Relaxed structures: Al3BAs4

In Al3BAs4, every As atom was replaced by N or P. Each began in the structure of Al3BAs4, and the atoms and the lattice relaxed within its symmetry.

Al3BAs4 (R3m), relaxed in optB88-vdW (VASP):
{"group": "R3m", "cell": {"a": 3.903, "c": 38.571}, "sites": [["Al", "3a", 0, 0, 0.2461], ["Al", "3a", 0, 0, 0.7538], ["Al", "3a", 0, 0, 0], ["As", "3a", 0, 0, 0.0639], ["As", "3a", 0, 0, 0.31], ["As", "3a", 0, 0, 0.5561], ["As", "3a", 0, 0, 0.8182], ["B", "3a", 0, 0, 0.5019]]}

Al3BN4 (R3m), unstable to distortion according to a learned potential, relaxed in PBEsol (Quantum ESPRESSO):
{"group": "R3m", "cell": {"a": 2.983, "c": 29.206}, "sites": [["Al", "3a", 0, 0, 0.0002], ["Al", "3a", 0, 0, 0.2458], ["Al", "3a", 0, 0, 0.7547], ["B", "3a", 0, 0, 0.4967], ["N", "3a", 0, 0, 0.1812], ["N", "3a", 0, 0, 0.4446], ["N", "3a", 0, 0, 0.6906], ["N", "3a", 0, 0, 0.9361]]}

Al3BP4 (R3m), relaxed in PBEsol (Quantum ESPRESSO):
{"group": "R3m", "cell": {"a": 3.699, "c": 36.892}, "sites": [["Al", "3a", 0, 0, 0.0003], ["Al", "3a", 0, 0, 0.2459], ["Al", "3a", 0, 0, 0.7547], ["B", "3a", 0, 0, 0.5017], ["P", "3a", 0, 0, 0.064], ["P", "3a", 0, 0, 0.3096], ["P", "3a", 0, 0, 0.555], ["P", "3a", 0, 0, 0.8188]]}

Al3BP4 (R3m), relaxed in optB88-vdW (VASP):
{"group": "R3m", "cell": {"a": 3.734, "c": 37.0}, "sites": [["Al", "3a", 0, 0, 0.0001], ["Al", "3a", 0, 0, 0.2458], ["Al", "3a", 0, 0, 0.7543], ["B", "3a", 0, 0, 0.502], ["P", "3a", 0, 0, 0.064], ["P", "3a", 0, 0, 0.3097], ["P", "3a", 0, 0, 0.5554], ["P", "3a", 0, 0, 0.8186]]}

Al3BP4 (R3m), held on the lattice of Al3BAs4, relaxed in PBEsol (Quantum ESPRESSO):
{"group": "R3m", "cell": {"a": 3.86, "c": 38.351}, "sites": [["Al", "3a", 0, 0, 0.2454], ["Al", "3a", 0, 0, 0.7541], ["Al", "3a", 0, 0, 0.9998], ["B", "3a", 0, 0, 0.5028], ["P", "3a", 0, 0, 0.0641], ["P", "3a", 0, 0, 0.3097], ["P", "3a", 0, 0, 0.5553], ["P", "3a", 0, 0, 0.8188]]}
